Relaxed structures: Cu2ZnGeS4

In Cu2ZnGeS4, one Zn atom in 4 was replaced by V, W or Ir. All runs used one cell of 32 atoms, in which the atoms and the lattice relaxed.

V substituting for Zn in Cu2ZnGeS4 (Pmn21), 1 in 4, spin-polarized, relaxed in HSE06:
32
Lattice="0 6.5104 -6.1896 0 -6.4976 -6.1762 -7.5837 0.0064 -6.1829" pbc="T T T"
Cu -5.68 1.128 -15.47
S -5.457 -1.045 -14.661
Cu -5.699 -1.114 -12.373
Cu -1.872 -1.136 -12.352
Zn -3.797 2.242 -12.332
S -5.756 -5.421 -11.589
S -5.757 1.088 -11.583
S -1.828 1.083 -11.596
S -3.803 -2.089 -11.474
Cu -5.706 1.137 -9.269
Cu -1.904 1.121 -9.287
Ge -3.884 -2.166 -9.24
Ge -3.7 4.338 -9.246
V 0 -2.021 -9.091
S -3.798 -4.266 -8.503
S -5.689 -1.079 -8.489
S -2.127 -1.051 -8.478
S -3.786 2.238 -8.51
S -1.894 5.425 -8.496
S 0 2.07 -8.379
Ge 0 -4.361 -6.162
Cu -5.712 -1.142 -6.169
Cu -1.885 -1.121 -6.19
Zn -3.787 2.235 -6.149
Ge 0 2.169 -6.129
S 0 -2.248 -5.433
S -1.827 1.081 -5.4
S 0 4.263 -5.367
S -3.781 -2.096 -5.291
Zn 0 -2.267 -3.063
Cu -1.878 1.131 -3.086
S 0 2.154 -2.216

V substituting for Zn in Cu2ZnGeS4 (Pmn21), 1 in 4, spin-polarized, relaxed in PBEsol:
32
Lattice="0 6.4158 -6.1188 0 -6.4202 -6.1234 -7.4397 -0.0022 -6.1211" pbc="T T T"
Cu -5.573 1.096 -15.311
S -5.519 -1.02 -14.504
Cu -5.596 -1.116 -12.263
Cu -1.831 -1.129 -12.231
Zn -3.726 2.181 -12.213
S -5.605 -5.406 -11.443
S -3.725 -2.068 -11.42
S -5.611 1.01 -11.442
S -1.835 1.012 -11.44
Cu -5.596 1.117 -9.188
Cu -1.866 1.098 -9.189
Ge -3.772 -2.135 -9.144
V 0 -2.108 -9.057
Ge -3.668 4.283 -9.142
S -3.719 -4.28 -8.423
S -5.6 -1.014 -8.361
S -1.921 -1.018 -8.383
S 0 2.048 -8.354
S -3.721 2.138 -8.421
S -1.84 5.404 -8.359
Ge 0 -4.308 -6.079
Cu -5.608 -1.127 -6.109
Cu -1.844 -1.114 -6.142
Ge 0 2.127 -6.083
Zn -3.714 2.183 -6.092
S 0 -2.17 -5.354
S -3.714 -2.066 -5.299
S -1.829 1.012 -5.321
S 0 4.251 -5.261
Cu -1.844 1.119 -3.067
Zn 0 -2.201 -3.026
S 0 2.107 -2.25

V substituting for Zn in Cu2ZnGeS4 (Pmn21), 1 in 4, spin-polarized, relaxed in r2SCAN:
32
Lattice="0 6.4458 -6.1539 0 -6.4289 -6.1362 -7.5396 0.0084 -6.145" pbc="T T T"
Cu -5.654 1.105 -15.377
S -5.44 -1.025 -14.559
Cu -5.667 -1.095 -12.305
Cu -1.858 -1.117 -12.276
Zn -3.777 2.211 -12.265
S -5.705 -5.376 -11.499
S -5.708 1.064 -11.494
S -1.834 1.061 -11.507
S -3.778 -2.055 -11.432
Ge -3.87 -2.142 -9.184
Cu -5.681 1.123 -9.212
Cu -1.886 1.096 -9.232
Ge -3.669 4.295 -9.193
V 0 -1.971 -9.027
S -3.774 -4.259 -8.456
S -3.766 2.178 -8.464
S -5.679 -1.042 -8.412
S -2.099 -1.033 -8.414
S 0 2.045 -8.354
S -1.86 5.395 -8.421
Cu -1.872 -1.103 -6.16
Ge 0 -4.312 -6.127
Cu -5.681 -1.125 -6.131
Zn -3.763 2.202 -6.12
Ge 0 2.156 -6.091
S 0 -2.185 -5.4
S -3.761 -2.063 -5.287
S -1.831 1.055 -5.349
S 0 4.262 -5.317
Cu -1.859 1.115 -3.067
Zn 0 -2.231 -3.048
S 0 2.143 -2.239

V substituting for Zn in Cu2ZnGeS4 (Pmn21), 1 in 4, spin-polarized, relaxed in r2SCAN+D3(BJ)-ATM:
32
Lattice="0 6.4184 -6.132 0 -6.4004 -6.1131 -7.5107 0.009 -6.1226" pbc="T T T"
Cu -5.633 1.104 -15.323
S -5.418 -1.015 -14.505
Cu -5.648 -1.09 -12.262
Cu -1.851 -1.113 -12.231
Zn -3.763 2.2 -12.22
S -5.681 -5.353 -11.456
S -5.684 1.058 -11.451
S -1.83 1.056 -11.466
S -3.765 -2.044 -11.392
Ge -3.858 -2.133 -9.151
Cu -5.658 1.118 -9.179
Cu -1.878 1.095 -9.2
Ge -3.653 4.277 -9.16
V 0 -1.954 -8.987
S -3.759 -4.243 -8.424
S -5.661 -1.037 -8.38
S -2.092 -1.024 -8.382
S -3.752 2.166 -8.433
S -1.85 5.373 -8.389
S 0 2.035 -8.323
Ge 0 -4.294 -6.106
Cu -5.659 -1.122 -6.109
Cu -1.863 -1.099 -6.139
Ge 0 2.148 -6.066
Zn -3.748 2.191 -6.098
S 0 -2.174 -5.38
S -3.746 -2.053 -5.27
S -1.826 1.049 -5.329
S 0 4.248 -5.291
Cu -1.852 1.109 -3.056
Zn 0 -2.223 -3.039
S 0 2.137 -2.235

W substituting for Zn in Cu2ZnGeS4 (Pmn21), 1 in 4, relaxed in HSE06:
32
Lattice="0 6.5854 -6.1631 0 -6.7372 -6.3208 -7.4296 -0.0759 -6.242" pbc="T T T"
Cu -5.499 0.98 -15.66
S -5.534 -1.238 -14.797
Cu -5.591 -1.335 -12.478
Cu -1.964 -1.207 -12.539
Zn -3.831 2.085 -12.401
S -5.565 -5.703 -11.784
S -5.641 0.832 -11.721
S -1.864 0.958 -11.706
S -3.69 -2.382 -11.605
Cu -5.552 0.998 -9.439
Cu -1.931 1.056 -9.418
Ge -3.734 -2.369 -9.349
Ge -3.696 4.293 -9.27
W 0 -2.291 -9.207
S -3.683 -4.478 -8.616
S -5.559 -1.258 -8.593
S -1.896 -1.162 -8.555
S 0 1.898 -8.572
S -3.747 2.183 -8.537
S -1.87 5.403 -8.514
Cu -5.465 -1.131 -6.297
Ge 0 -4.573 -6.202
Cu -1.839 -1.259 -6.236
Zn -3.599 2.161 -6.159
Ge 0 2.303 -6.234
S 0 -2.454 -5.488
S -1.788 0.907 -5.479
S -3.74 -2.307 -5.363
S 0 4.974 -4.958
Cu -1.878 1.074 -3.197
Zn 0 -2.509 -3.103
S 0 2.224 -2.19

W substituting for Zn in Cu2ZnGeS4 (Pmn21), 1 in 4, relaxed in PBEsol:
32
Lattice="0 6.4584 -6.0822 0 -6.5778 -6.2066 -7.3911 -0.0597 -6.1444" pbc="T T T"
Cu -5.479 1.047 -15.427
S -5.569 -1.043 -14.547
Cu -5.588 -1.274 -12.32
Cu -1.856 -1.241 -12.282
Zn -3.78 2.051 -12.244
S -5.521 -5.628 -11.565
S -3.704 -2.282 -11.512
S -5.601 0.846 -11.503
S -1.87 0.89 -11.503
Cu -5.542 1.02 -9.251
Cu -1.912 1.106 -9.282
Ge -3.728 -2.244 -9.199
Ge -3.663 4.274 -9.137
W 0 -2.202 -8.935
S -3.664 -4.423 -8.496
S 0 1.947 -8.489
S -5.601 -1.137 -8.396
S -1.822 -0.983 -8.403
S -3.727 2.095 -8.434
S -1.79 5.381 -8.333
Cu -1.803 -1.214 -6.176
Ge 0 2.237 -6.151
Ge 0 -4.499 -6.113
Cu -5.535 -1.182 -6.137
Zn -3.611 2.111 -6.1
S 0 -2.34 -5.41
S -3.687 -2.223 -5.367
S -1.791 0.906 -5.359
S 0 4.539 -4.912
Zn 0 -2.335 -3.062
Cu -1.849 1.079 -3.106
S 0 2.104 -2.237

W substituting for Zn in Cu2ZnGeS4 (Pmn21), 1 in 4, relaxed in r2SCAN:
32
Lattice="0 6.512 -6.1223 0 -6.6652 -6.2824 -7.4141 -0.0766 -6.2024" pbc="T T T"
Cu -5.483 0.948 -15.558
S -5.553 -1.188 -14.678
Cu -5.581 -1.316 -12.41
Cu -1.919 -1.216 -12.438
Zn -3.822 2.053 -12.339
S -5.531 -5.661 -11.692
S -3.692 -2.346 -11.574
S -5.624 0.819 -11.622
S -1.883 0.928 -11.612
Cu -5.561 0.996 -9.351
Cu -1.931 1.024 -9.355
Ge -3.737 -2.331 -9.29
Ge -3.678 4.257 -9.21
W 0 -2.26 -9.132
S -3.682 -4.477 -8.574
S 0 1.884 -8.557
S -5.585 -1.215 -8.509
S -1.862 -1.111 -8.476
S -3.732 2.111 -8.494
S -1.829 5.374 -8.429
Ge 0 -4.539 -6.167
Cu -1.833 -1.239 -6.207
Cu -5.495 -1.139 -6.235
Ge 0 2.276 -6.214
Zn -3.592 2.13 -6.137
S 0 -2.396 -5.46
S -3.722 -2.27 -5.371
S -1.791 0.895 -5.419
S 0 4.863 -4.961
Zn 0 -2.444 -3.092
Cu -1.853 1.072 -3.148
S 0 2.16 -2.218

W substituting for Zn in Cu2ZnGeS4 (Pmn21), 1 in 4, relaxed in r2SCAN+D3(BJ)-ATM:
32
Lattice="0 6.4868 -6.0991 0 -6.6368 -6.2558 -7.3802 -0.075 -6.1775" pbc="T T T"
Cu -5.452 0.945 -15.492
S -5.519 -1.182 -14.619
Cu -5.553 -1.315 -12.362
Cu -1.911 -1.205 -12.393
Zn -3.808 2.049 -12.289
S -5.499 -5.633 -11.641
S -5.598 0.811 -11.576
S -1.881 0.929 -11.562
S -3.672 -2.334 -11.526
Ge -3.72 -2.32 -9.252
Cu -5.54 0.991 -9.313
Cu -1.928 1.02 -9.315
Ge -3.66 4.242 -9.174
W 0 -2.252 -9.104
S -3.661 -4.456 -8.536
S -5.561 -1.206 -8.477
S 0 1.872 -8.518
S -3.719 2.106 -8.458
S -1.862 -1.107 -8.442
S -1.819 5.356 -8.398
Cu -1.828 -1.24 -6.185
Cu -5.469 -1.13 -6.215
Ge 0 2.271 -6.183
Ge 0 -4.523 -6.141
Zn -3.573 2.124 -6.111
S 0 -2.386 -5.438
S -1.782 0.886 -5.398
S -3.709 -2.259 -5.349
S 0 4.885 -4.946
Zn 0 -2.439 -3.081
Cu -1.84 1.066 -3.136
S 0 2.147 -2.209

Ir substituting for Zn in Cu2ZnGeS4 (Pmn21), 1 in 4, spin-polarized, relaxed in HSE06:
32
Lattice="0 6.5163 -6.3405 0 -6.3496 -6.1678 -7.4684 0.0834 -6.2542" pbc="T T T"
Cu -5.608 1.175 -15.578
S -5.66 -1.045 -14.89
Cu -5.647 -0.931 -12.569
Cu -1.927 -0.892 -12.539
Zn -3.728 2.395 -12.521
S -5.68 1.272 -11.734
S -3.767 -1.887 -11.579
S -1.845 1.237 -11.635
S -5.623 -5.196 -11.548
Ir 0 -2.386 -9.508
Cu -5.686 1.309 -9.416
Ge -3.727 4.402 -9.423
Ge -3.741 -2.031 -9.337
Cu -1.86 1.092 -9.323
S -1.951 5.544 -8.661
S -1.809 -1.128 -8.636
S -5.517 -0.889 -8.575
S -3.711 2.305 -8.631
S -3.757 -4.128 -8.545
S 0 2.197 -8.479
S 0 -4.214 -8.211
Cu -5.542 -0.975 -6.285
Cu -1.821 -1.015 -6.315
Zn -3.741 2.312 -6.267
Ge 0 2.331 -6.244
Ge 0 -4.231 -5.983
S 0 4.497 -5.599
S -1.788 1.189 -5.48
S 0 -2.105 -5.36
S -3.701 -1.971 -5.325
Cu -1.783 1.226 -3.161
Zn 0 -2.153 -3.012

Ir substituting for Zn in Cu2ZnGeS4 (Pmn21), 1 in 4, spin-polarized, relaxed in PBEsol:
32
Lattice="0 6.3991 -6.2355 0 -6.2529 -6.0838 -7.4228 0.0731 -6.1597" pbc="T T T"
Cu -5.556 1.148 -15.32
S -5.647 -0.996 -14.619
Cu -5.591 -0.955 -12.366
Cu -1.91 -0.886 -12.359
Zn -3.715 2.299 -12.322
S -3.728 -1.869 -11.468
S -5.615 1.172 -11.527
S -1.86 1.17 -11.42
S -5.562 -5.156 -11.344
Ir 0 -2.229 -9.368
Cu -5.645 1.267 -9.264
Ge -3.702 4.335 -9.267
Ge -3.721 -1.991 -9.191
Cu -1.867 1.075 -9.161
S -1.776 -1.069 -8.459
S -3.702 2.193 -8.494
S -1.876 5.468 -8.508
S -3.721 -4.133 -8.418
S -5.547 -0.858 -8.432
S 0 2.111 -8.385
Cu -5.513 -0.959 -6.2
Cu -1.831 -1.028 -6.207
Zn -3.708 2.226 -6.163
Ge 0 2.282 -6.111
Ge 0 -4.195 -5.951
S 0 4.495 -5.505
S -1.808 1.099 -5.368
S 0 -2.04 -5.322
S -3.695 -1.942 -5.308
Cu -1.777 1.194 -3.105
Zn 0 -2.139 -2.999
S 0 2.116 -2.124

Ir substituting for Zn in Cu2ZnGeS4 (Pmn21), 1 in 4, spin-polarized, relaxed in r2SCAN:
32
Lattice="0 6.4563 -6.2883 0 -6.3055 -6.1318 -7.4421 0.0754 -6.21" pbc="T T T"
Cu -5.571 1.156 -15.459
S -5.642 -1.01 -14.75
Cu -5.613 -0.943 -12.475
Cu -1.914 -0.893 -12.458
Zn -3.72 2.339 -12.425
S -5.643 1.213 -11.63
S -5.588 -5.186 -11.454
S -3.743 -1.885 -11.533
S -1.854 1.195 -11.532
Ir 0 -2.31 -9.444
Ge -3.726 -2.013 -9.271
Cu -5.668 1.279 -9.343
Ge -3.716 4.368 -9.349
Cu -1.871 1.08 -9.249
S -3.707 2.247 -8.563
S -1.913 5.5 -8.584
S -3.736 -4.134 -8.484
S -1.8 -1.085 -8.54
S -5.529 -0.881 -8.505
S 0 2.147 -8.443
Cu -1.829 -1.018 -6.265
Cu -5.528 -0.969 -6.248
Zn -3.722 2.264 -6.215
Ge 0 2.3 -6.187
Ge 0 -4.219 -5.976
S 0 4.49 -5.561
S -1.799 1.138 -5.42
S 0 -2.077 -5.349
S -3.699 -1.961 -5.323
Cu -1.774 1.204 -3.133
Zn 0 -2.148 -3.014
S 0 2.117 -2.084

Ir substituting for Zn in Cu2ZnGeS4 (Pmn21), 1 in 4, spin-polarized, relaxed in r2SCAN+D3(BJ)-ATM:
32
Lattice="0 6.4289 -6.2698 0 -6.2756 -6.1105 -7.411 0.0767 -6.1902" pbc="T T T"
Cu -5.549 1.151 -15.407
S -5.62 -1.003 -14.702
Cu -5.59 -0.933 -12.437
Cu -1.908 -0.885 -12.421
Zn -3.704 2.331 -12.387
S -5.618 1.211 -11.594
S -3.729 -1.872 -11.495
S -1.849 1.193 -11.491
S -5.562 -5.159 -11.411
Ir 0 -2.304 -9.416
Cu -5.643 1.275 -9.317
Ge -3.7 4.35 -9.321
Ge -3.711 -2.002 -9.242
Cu -1.862 1.074 -9.217
S -1.905 5.481 -8.559
S -3.72 -4.116 -8.455
S -1.791 -1.08 -8.511
S -5.506 -0.872 -8.479
S -3.691 2.236 -8.534
S 0 2.14 -8.417
Cu -5.503 -0.962 -6.231
Cu -1.821 -1.01 -6.247
Zn -3.707 2.254 -6.197
Ge 0 2.295 -6.167
Ge 0 -4.199 -5.951
S 0 4.477 -5.547
S -1.793 1.134 -5.404
S 0 -2.061 -5.33
S -3.682 -1.948 -5.305
Cu -1.768 1.199 -3.126
Zn 0 -2.135 -3.003
S 0 2.101 -2.074
